FePtNi4 (P3m1)

The starting structure is that of Ni (P6_3/mmc), with 1/6 of the Ni replaced by Fe and 1/6 of the Ni replaced by Pt in one ordered arrangement.

How was it computed?
PBEsol: plane-wave DFT (VASP), gave the structure
SevenNet-0: machine-learned potential, relaxed for itself
rSCAN: meta-GGA DFT (GPAW), at the PBEsol geometry

Computing times, on virtual CPUs of a shared server
Method | k-points | One run
PBEsol (VASP) | 18×18×3 | not given
rSCAN (GPAW) | 18×18×3 | 39 min on 8 CPUs
SevenNet-0 | n/a | under 1 s on 1 CPU
One run is the wall time to compute the 6-atom cell from scratch, at fixed geometry with those k-points, plus any analysis of its bands, orbitals and charges, which differs between methods.

The density of states is a broadened average over interpolated bands, and can be 20% or more from the value at the Fermi level itself. The spins were started parallel, and another order may lie lower.

Where are the atoms?
data_FePtNi4
_symmetry_space_group_name_H-M 'P3m1'
_symmetry_Int_Tables_number 156
_cell_length_a 2.561
_cell_length_b 2.561
_cell_length_c 12.239
_cell_angle_alpha 90
_cell_angle_beta 90
_cell_angle_gamma 120
loop_
_atom_site_label
_atom_site_fract_x
_atom_site_fract_y
_atom_site_fract_z
Fe1 0.3333 0.6667 0.2566
Ni1 0 0 0.0974
Ni2 0 0 0.4168
Ni3 0.3333 0.6667 0.5777
Ni4 0 0 0.7356
Pt1 0.3333 0.6667 0.9158

What does the calculation predict?
Property | Method and value
Formation energy (eV/atom) | PBEsol gives 0.045, SevenNet-0 gives 0.054
Bulk modulus (GPa) | SevenNet-0 gives 246
Density of states within 0.4 eV of E_F (states/eV per atom) | PBEsol gives 1.31, rSCAN gives 1.09

Local-orbital PBEsol in the program CP2K has no result, as it didn't converge within the allowed steps.

What is known of its stability?
At 0 K, SevenNet-0 finds no imaginary vibration at the zone centre. In PBEsol it is unstable against its elements.